Relaxed structures: MnCo2Si

In MnCo2Si, every Mn atom was replaced by Li, Mg or Re. Each began in the structure of MnCo2Si, and the atoms and the lattice relaxed within its symmetry.

MnCo2Si (Fm-3m), spin-polarized, relaxed in LDA (GPAW):
{"group": "Fm-3m", "cell": {"a": 5.519}, "sites": [["Co", "8c", 0.25, 0.25, 0.25], ["Mn", "4a", 0, 0, 0], ["Si", "4b", 0, 0, 0.5]]}

LiCo2Si (Fm-3m), relaxed in LDA (GPAW):
{"group": "Fm-3m", "cell": {"a": 5.369}, "sites": [["Co", "8c", 0.25, 0.25, 0.25], ["Li", "4a", 0, 0, 0], ["Si", "4b", 0, 0, 0.5]]}

MgCo2Si (Fm-3m), relaxed in PBEsol (VASP):
{"group": "Fm-3m", "cell": {"a": 5.64}, "sites": [["Co", "8c", 0.25, 0.25, 0.25], ["Mg", "4a", 0, 0, 0], ["Si", "4b", 0, 0, 0.5]]}

ReCo2Si (Fm-3m), spin-polarized, unstable to distortion according to a learned potential, relaxed in LDA (GPAW) (doubtful):
{"group": "Fm-3m", "cell": {"a": 5.665}, "sites": [["Co", "8c", 0.25, 0.25, 0.25], ["Re", "4a", 0, 0, 0], ["Si", "4b", 0, 0, 0.5]]}

ReCo2Si (Fm-3m), spin-polarized, unstable to distortion according to a learned potential, relaxed in r2SCAN (our DFT code) (doubtful):
{"group": "Fm-3m", "cell": {"a": 5.78}, "sites": [["Co", "8c", 0.25, 0.25, 0.25], ["Re", "4a", 0, 0, 0], ["Si", "4b", 0, 0, 0.5]]}

ReCo2Si (Fm-3m), held on the lattice of MnCo2Si, spin-polarized, relaxed in PBEsol (VASP):
{"group": "Fm-3m", "cell": {"a": 5.56}, "sites": [["Co", "8c", 0.25, 0.25, 0.25], ["Re", "4a", 0, 0, 0], ["Si", "4b", 0, 0, 0.5]]}

ReCo2Si (Fm-3m), held on the lattice of MnCo2Si, spin-polarized, relaxed in LDA (GPAW) (doubtful):
{"group": "Fm-3m", "cell": {"a": 5.519}, "sites": [["Co", "8c", 0.25, 0.25, 0.25], ["Re", "4a", 0, 0, 0], ["Si", "4b", 0, 0, 0.5]]}

ReCo2Si (Fm-3m), held on the lattice of MnCo2Si, spin-polarized, relaxed in r2SCAN (our DFT code) (doubtful):
{"group": "Fm-3m", "cell": {"a": 5.584}, "sites": [["Co", "8c", 0.25, 0.25, 0.25], ["Re", "4a", 0, 0, 0], ["Si", "4b", 0, 0, 0.5]]}
